Cs2HfSe3 (Cmcm)

Cs2HfSe3 was modelled from Cs2ZrSe3 (Cmcm) by replacing Zr by Hf.

Our DFT code relaxed the cell in HSE06, with our DFT code's soft PAW datasets, plane waves to 420 eV, Gaussian smearing of 0.02 eV, and energies, forces and stresses corrected to twice the k-points along each axis by r2SCAN's change. That geometry also served for SCAN (VASP). A copy was also relaxed with r2SCAN (our DFT code) and the machine-learned potential MACE-MPA-0+D3(BJ).

Computing times, on virtual CPUs of a shared AMD EPYC server
Method | k-points | One run
HSE06 (our DFT code) | 3×3×3 | 48 s on 4 CPUs
r2SCAN (our DFT code) | 4×4×4 | 75 s on 2 CPUs
SCAN (VASP) | 4×4×4 | not given
TASK (VASP) | 4×4×4 | not given
DD-r2SCANH (VASP) | 2×2×2 | not given
MACE-MPA-0+D3(BJ) | n/a | under 1 s on 1 CPU
One run is the wall time to compute the 12-atom cell from scratch, at fixed geometry with those k-points, plus any analysis of its bands, orbitals and charges, which differs between methods. One run of DD-r2SCANH (VASP) leaves out the run for its permittivity. Semilocal runs correct the energies, forces and stresses of HSE06 (our DFT code) for a coarse k-mesh, and a single run's time leaves them out.

Orthorhombic, Cmcm (No. 63), with a = 13.355 Å, b = 9.554 Å, c = 7.148 Å
Se 4c (0, 0.161, 3/4), 8e (0.3660, 0, 0)
Hf 4c (0, 0.580, 1/4)
Cs 8g (0.1555, 0.161, 1/4)

Cs has 5 Se at 3.67 to 3.71 Å; Hf has 5 Se at 2.47 to 2.64 Å.

At 0 K, HSE06 finds no imaginary vibration at the zone centre, though MACE-MPA-0+D3(BJ) finds almost no stiffness against one strain.

Property | Method and value
Band gap (eV) | HSE06 gives 2.45, r2SCAN gives 1.98, SCAN gives 1.93
Formation energy (eV/atom) | HSE06 gives −1.545, r2SCAN gives −1.628, MACE-MPA-0+D3(BJ) gives −1.413
Volume per atom (Å³) | HSE06 gives 38.01, r2SCAN gives 37.60, MACE-MPA-0+D3(BJ) gives 36.76
Harmonic-mean electron mass (m_e) | r2SCAN gives 0.587
Highest TO phonon at Γ (cm⁻¹) | HSE06 gives 259, r2SCAN gives 258, MACE-MPA-0+D3(BJ) gives 258

In HSE06 the gap is direct. The hybrid DD-r2SCANH in the program VASP disagrees on the band gap, giving 3.34 eV.